Trigonal YCrO3 from first principles

This crystal was modelled from TiFeO3 (Cmcm) by relaxing it anew from a structure of space group R3c, then replacing Ti by Y, then replacing Fe by Cr.

PBE: plane-wave DFT (VASP), gave the structure
SevenNet-0: machine-learned potential, relaxed for itself

Computing times, on virtual CPUs of a shared server
Method | k-points | One run
PBE (VASP) | 7×7×7 | 2.2 min on 6 CPUs
SevenNet-0 | n/a | under 1 s on 1 CPU
One run is the wall time to compute the 10-atom cell from scratch, at fixed geometry with those k-points, plus any analysis of its bands, orbitals and charges, which differs between methods.

Bulk YCrO3 was computed with one antiparallel order, which can lower its symmetry. At its relaxed geometry under PBE, the parallel order ends about 50 meV per magnetic atom higher, and no other order was tried.

{"space_group": "R3c (No. 161, hexagonal axes)", "abc_angstrom": [5.43, 5.43, 13.319], "angles": [90, 90, 120], "sites": [["O", "18b", 0.2555, 0.3212, 0.0953], ["Y", "6a", 0, 0, 0.2325], ["Cr", "6a", 0, 0, 0.0045]]}

Y has 6 O at 2.24 to 2.43 Å; Cr has 6 O at 1.98 to 2.00 Å.

Method | Band gap (eV) | Formation energy (eV/atom) | Volume per atom (Å³) | Bulk modulus (GPa)
PBE | 1.59 | −2.781 | 11.34 | n/a
SevenNet-0 | n/a | n/a | 11.59 | 136

In PBE the gap is nearly direct; the valence edge is mainly Cr d and O p; the conduction edge is mainly Cr d.

A sample of this composition has been made, with a cell that fits Pnma (Zhu et al., 2020).

At 0 K, SevenNet-0 finds no imaginary vibration in a supercell of 80 atoms.